Relaxed structures: AgZrPO5

In AgZrPO5, every Ag atom was replaced by Na, Cu or Au. Each began in the structure of AgZrPO5, and the atoms and the lattice relaxed within its symmetry.

AgZrPO5 (C2/c), relaxed in PBEsol (VASP):
{"group": "C2/c", "cell": {"a": 7.26, "b": 8.619, "c": 7.71, "beta": 117.52}, "sites": [["Ag", "4e", 0, 0.3216, 0.75], ["O", "4e", 0, 0.0726, 0.75], ["O", "8f", 0.0635, 0.2272, 0.1223], ["O", "8f", 0.1812, 0.4392, 0.3804], ["P", "4e", 0, 0.3298, 0.25], ["Zr", "4a", 0, 0, 0]]}

NaZrPO5 (C2/c), relaxed in PBEsol (VASP):
{"group": "C2/c", "cell": {"a": 6.957, "b": 8.748, "c": 7.474, "beta": 115.31}, "sites": [["Na", "4e", 0, 0.3312, 0.75], ["O", "4e", 0, 0.0795, 0.75], ["O", "8f", 0.0858, 0.2233, 0.1299], ["O", "8f", 0.1764, 0.4317, 0.3928], ["P", "4e", 0, 0.3248, 0.25], ["Zr", "4a", 0, 0, 0]]}

CuZrPO5 (C2/c), unstable to distortion according to a learned potential, relaxed in PBEsol (VASP):
{"group": "C2/c", "cell": {"a": 7.71, "b": 7.984, "c": 7.749, "beta": 118.81}, "sites": [["Cu", "4e", 0, 0.4474, 0.75], ["O", "4e", 0, 0.322, 0.25], ["O", "8f", 0.0847, 0.231, 0.6535], ["O", "8f", 0.1651, 0.0014, 0.4057], ["P", "4e", 0, 0.1077, 0.75], ["Zr", "4d", 0.25, 0.25, 0.5]]}

AuZrPO5 (C2/c), unstable to distortion according to a learned potential, relaxed in PBEsol (VASP):
{"group": "C2/c", "cell": {"a": 7.626, "b": 8.339, "c": 7.823, "beta": 116.81}, "sites": [["Au", "4e", 0, 0.4502, 0.75], ["O", "4e", 0, 0.3074, 0.25], ["O", "8f", 0.0763, 0.2055, 0.6433], ["O", "8f", 0.1681, 0.0165, 0.3905], ["P", "4e", 0, 0.0885, 0.75], ["Zr", "4d", 0.25, 0.25, 0.5]]}

AuZrPO5 (C2/c), held on the lattice of AgZrPO5, relaxed in r2SCAN (VASP):
{"group": "C2/c", "cell": {"a": 7.152, "b": 8.734, "c": 7.65, "beta": 116.99}, "sites": [["Au", "4e", 0, 0.3241, 0.75], ["O", "4e", 0, 0.0819, 0.75], ["O", "8f", 0.0665, 0.2212, 0.1271], ["O", "8f", 0.1791, 0.4326, 0.3818], ["P", "4e", 0, 0.3243, 0.25], ["Zr", "4a", 0, 0, 0]]}

AuZrPO5 (C2/c), held on the lattice of AgZrPO5, relaxed in PBEsol (VASP):
{"group": "C2/c", "cell": {"a": 7.261, "b": 8.618, "c": 7.711, "beta": 117.52}, "sites": [["Au", "4e", 0, 0.3189, 0.75], ["O", "4e", 0, 0.0781, 0.75], ["O", "8f", 0.0586, 0.2241, 0.1223], ["O", "8f", 0.1806, 0.4403, 0.377], ["P", "4e", 0, 0.3288, 0.25], ["Zr", "4a", 0, 0, 0]]}
